Relaxed structures: LuVO4

In LuVO4, one Lu atom in 6 was replaced by Yb or Ta. All runs used one cell of 36 atoms, in which the atoms and the lattice relaxed.

LuVO4 (I41/amd), relaxed in HISS:
{"group": "I4_1/amd", "origin": 2, "cell": {"a": 7.002, "c": 6.196}, "sites": [["Lu", "4b", 0, 0.25, 0.375], ["O", "16h", 0, 0.065, 0.7014], ["V", "4a", 0, 0.25, 0.875]]}

Yb substituting for Lu in LuVO4 (I41/amd), 1 in 6, spin-polarized, relaxed in r2SCAN:
{"group": "I-4m2", "cell": {"a": 7.021, "c": 18.651}, "sites": [["Lu", "2b", 0, 0, 0.5], ["Lu", "4e", 0, 0, 0.1666], ["Lu", "4f", 0, 0.5, 0.0835], ["O", "8i", 0, 0.1861, 0.7256], ["O", "8i", 0, 0.1868, 0.3917], ["O", "8i", 0, 0.1869, 0.0585], ["O", "8i", 0, 0.3129, 0.8587], ["O", "8i", 0, 0.3131, 0.5246], ["O", "8i", 0, 0.3132, 0.1915], ["V", "2a", 0, 0, 0], ["V", "2c", 0, 0.5, 0.25], ["V", "4e", 0, 0, 0.3332], ["V", "4f", 0, 0.5, 0.583], ["Yb", "2d", 0, 0.5, 0.75]]}

Ta substituting for Lu in LuVO4 (I41/amd), 1 in 6, spin-polarized, relaxed in r2SCAN:
{"group": "I-4m2", "cell": {"a": 6.95, "c": 18.667}, "sites": [["Lu", "2b", 0, 0, 0.5], ["Lu", "4e", 0, 0, 0.1674], ["Lu", "4f", 0, 0.5, 0.0815], ["O", "8i", 0, 0.1854, 0.0597], ["O", "8i", 0, 0.1883, 0.391], ["O", "8i", 0, 0.1956, 0.723], ["O", "8i", 0, 0.309, 0.5259], ["O", "8i", 0, 0.3118, 0.1917], ["O", "8i", 0, 0.3263, 0.8409], ["Ta", "2d", 0, 0.5, 0.75], ["V", "2a", 0, 0, 0], ["V", "2c", 0, 0.5, 0.25], ["V", "4e", 0, 0, 0.3338], ["V", "4f", 0, 0.5, 0.5844]]}

Ta substituting for Lu in LuVO4 (I41/amd), 1 in 6, spin-polarized, relaxed in PBEsol (doubtful):
{"group": "I-4m2", "cell": {"a": 6.926, "c": 18.519}, "sites": [["Lu", "2b", 0, 0, 0.5], ["Lu", "4e", 0, 0, 0.1669], ["Lu", "4f", 0, 0.5, 0.0821], ["O", "8i", 0, 0.1865, 0.06], ["O", "8i", 0, 0.188, 0.3924], ["O", "8i", 0, 0.2004, 0.724], ["O", "8i", 0, 0.3106, 0.1914], ["O", "8i", 0, 0.3119, 0.5261], ["O", "8i", 0, 0.3234, 0.8457], ["Ta", "2d", 0, 0.5, 0.75], ["V", "2a", 0, 0, 0], ["V", "2c", 0, 0.5, 0.25], ["V", "4e", 0, 0, 0.333], ["V", "4f", 0, 0.5, 0.5859]]}

Ta substituting for Lu in LuVO4 (I41/amd), 1 in 6, spin-polarized, relaxed in HSE06:
{"group": "I-4m2", "cell": {"a": 6.97, "c": 18.63}, "sites": [["Lu", "2b", 0, 0, 0.5], ["Lu", "4e", 0, 0, 0.1681], ["Lu", "4f", 0, 0.5, 0.0813], ["O", "8i", 0, 0.184, 0.0592], ["O", "8i", 0, 0.1869, 0.3908], ["O", "8i", 0, 0.1937, 0.7222], ["O", "8i", 0, 0.31, 0.5269], ["O", "8i", 0, 0.3134, 0.1921], ["O", "8i", 0, 0.3273, 0.8399], ["Ta", "2d", 0, 0.5, 0.75], ["V", "2a", 0, 0, 0], ["V", "2c", 0, 0.5, 0.25], ["V", "4e", 0, 0, 0.3341], ["V", "4f", 0, 0.5, 0.585]]}

Ta substituting for Lu in LuVO4 (I41/amd), 1 in 6, spin-polarized, relaxed in HISS:
{"group": "I-4m2", "cell": {"a": 6.937, "c": 18.588}, "sites": [["Lu", "2b", 0, 0, 0.5], ["Lu", "4e", 0, 0, 0.168], ["Lu", "4f", 0, 0.5, 0.0813], ["O", "8i", 0, 0.1836, 0.059], ["O", "8i", 0, 0.1864, 0.3905], ["O", "8i", 0, 0.1939, 0.7221], ["O", "8i", 0, 0.3101, 0.5269], ["O", "8i", 0, 0.3138, 0.1922], ["O", "8i", 0, 0.3272, 0.84], ["Ta", "2d", 0, 0.5, 0.75], ["V", "2a", 0, 0, 0], ["V", "2c", 0, 0.5, 0.25], ["V", "4e", 0, 0, 0.334], ["V", "4f", 0, 0.5, 0.585]]}
